Monoclinic ZrVO4 from first principles

The starting structure is a calculated one from the Alexandria database (agm002364191).

How was it computed?
Our DFT code relaxed the cell in HSE06, with our DFT code's soft PAW datasets, plane waves to 420 eV, Gaussian smearing of 0.02 eV. A copy was also relaxed with the machine-learned potential PET-OMat-S and PBEsol (our DFT code).

Computing times, on virtual CPUs of a shared AMD EPYC server
Method | k-points | One run
HSE06 (our DFT code) | 8×8×4 | 73 s on 8 CPUs
PBEsol (our DFT code) | 8×8×4 | 90 s on 1 CPU
r2SCAN (our DFT code) | 8×8×4 | 91 s on 2 CPUs
TM (VASP) | 8×8×4 | not given
r2SCAN+D3(BJ) (our DFT code) | 8×8×4 | 42 s on 2 CPUs
PET-OMat-S | n/a | under 1 s on 1 CPU
PBEsol+DMFT (w2dynamics) | 10×10×6 | not given
One run is the wall time to compute the 12-atom cell from scratch, at fixed geometry with those k-points, plus any analysis of its bands, orbitals and charges, which differs between methods. DMFT's k-points and times are for primitive cells, which can have fewer atoms, and one run covers its bands and all the iterations of its loop.

HSE06 often misses the gap of magnetic compounds like this one. Bulk ZrVO4 was computed with parallel spins. At its relaxed geometry under PBEsol, the lower of two antiparallel starts ends within 15 meV per magnetic atom, so the true order is left open.

Where are the atoms?
data_ZrVO4
_symmetry_space_group_name_H-M 'C2/m'
_symmetry_Int_Tables_number 12
_cell_length_a 12.725
_cell_length_b 3.859
_cell_length_c 6.665
_cell_angle_alpha 90
_cell_angle_beta 107.18
_cell_angle_gamma 90
loop_
_atom_site_label
_atom_site_fract_x
_atom_site_fract_y
_atom_site_fract_z
O1 0.061 0 0.8801
O2 0.1299 0 0.5401
O3 0.2652 0 0.1401
O4 0.6545 0 0.233
V1 0.1956 0 0.7947
Zr1 0.1047 0 0.2107

Zr has 6 O at 2.01 to 2.23 Å; V has 6 O at 1.66 to 2.21 Å.

What does the calculation predict?
Formation energy (eV/atom): HSE06 gives −3.077, PBEsol gives −2.886
Bulk modulus (GPa): PET-OMat-S gives 144, PBEsol gives 146
Shear modulus (GPa): PET-OMat-S gives 49, PBEsol gives 48

What is known of its stability?
At 0 K, PBEsol finds no imaginary vibration at the zone centre.